KNa2RbAg2Bi2 (Pm)

KNa2RbAg2Bi2 was derived from Cs3RbAg2Bi2 (Pm) by replacing Cs by K, then replacing 66.7% of the K by Na in an ordered pattern.

Structure relaxed by r2SCAN in our DFT code. Also run on that structure: all-electron WC (FLEUR). Relaxed separately: PBEsol (our DFT code).

Computing times, on virtual CPUs of a shared AMD EPYC server
Method | k-points | One run
r2SCAN (our DFT code) | 4×4×4 | 85 s on 1 CPU
PBEsol (our DFT code) | 4×4×4 | 49 s on 1 CPU
WC (FLEUR) | 4×4×4 | not given
HSE06 (our DFT code) | 2×2×2 | 49 s on 1 CPU
One run is the wall time to compute the 8-atom cell from scratch, at fixed geometry with those k-points, plus any analysis of its bands, orbitals and charges, which differs between methods.

Spin-orbit coupling is left out of the properties listed below, though the crystal holds Bi.

The crystal is monoclinic (Pm). Its primitive cell in POSCAR format:
KNa2RbAg2Bi2
1.0
6.7656 0 0.2741
0 6.1827 0
-1.6587 0 6.2665
Rb Ag K Na Bi
1 2 1 2 2
Direct
0.3123 0.5 0.2983
0.4705 0.2466 0.8389
0.4705 0.7534 0.8389
0.9876 0 0.994
0.6487 0 0.3446
0.963 0.5 0.6465
0.1981 0 0.5495
0.7666 0.5 0.0927

At 0 K, r2SCAN finds no imaginary vibration at the zone centre.

Property | r2SCAN | PBEsol | WC
Band gap (eV) | 0.85 | 0.54 | 0.48
Formation energy (eV/atom) | −0.346 | −0.247 | n/a
Volume per atom (Å³) | 33.12 | 32.06 | n/a
Bulk modulus (GPa) | n/a | 19 | n/a
Harmonic-mean electron mass (m_e) | 0.176 | 0.148 | n/a
Harmonic-mean hole mass (m_e) | 0.65 | 0.57 | n/a
Shear modulus (GPa) | n/a | 7 | n/a
Debye temperature from elasticity (K) | n/a | 122 | n/a

In r2SCAN the gap is indirect; the valence edge is mainly Bi p. Local-orbital LDA in the program CP2K has no result, as its relaxation didn't settle in 14 steps.